Computed properties of Pt3Au7 (Amm2)

Pt3Au7 was modelled from Pt3Pd7 (Amm2) by replacing Pd by Au.

We optimised the atoms and lattice with plane-wave r2SCAN in VASP, keeping the symmetry. We then ran MN15-L (VASP) on the result. For comparison we relaxed it with PBEsol (VASP) and the machine-learned potential PET-OMat-S.

Computing times, on virtual CPUs of a shared Intel Xeon server
Method | k-points | One run
r2SCAN (VASP) | 8×8×8 | not given
r2SCAN (GPAW) | 8×8×8 | 19 min on 8 CPUs
PBEsol (VASP) | 8×8×8 | not given
MN15-L (VASP) | 8×8×8 | not given
PET-OMat-S | n/a | under 1 s on 1 CPU
One run is the wall time to compute the 10-atom cell from scratch, at fixed geometry with those k-points, plus any analysis of its bands, orbitals and charges, which differs between methods.

MN15-L is a nonseparable meta-GGA of the Minnesota family, fitted mostly to molecules. The density of states is a broadened average over interpolated bands, and can be 20% or more from the value at the Fermi level itself.

Orthorhombic, Amm2 (No. 38), with a = 4.109 Å, b = 4.052 Å, c = 20.214 Å
Au 2a (0, 0, 0.9982), 2a (0, 0, 0.7993), 2a (0, 0, 0.6017), 2a (0, 0, 0.3978), 2b (1/2, 0, 0.7016), 2b (1/2, 0, 0.4976), 2b (1/2, 0, 0.1008)
Pt 2a (0, 0, 0.2015), 2b (1/2, 0, 0.8973), 2b (1/2, 0, 0.2999)

Method | Formation energy (eV/atom) | Volume per atom (Å³) | Bulk modulus (GPa) | Density of states at E_F (states/eV per atom)
r2SCAN | 0.036 | 16.83 | n/a | 0.44
PBEsol | 0.039 | 16.34 | n/a | 0.49
PET-OMat-S | 0.020 | 17.16 | 161 | n/a
MN15-L | n/a | n/a | n/a | 0.35

It has no band gap in r2SCAN, and the states at the Fermi level are mainly Pt d and Au d.

At 0 K, PET-OMat-S finds no imaginary vibration in a supercell of 40 atoms. In r2SCAN it is unstable against its elements.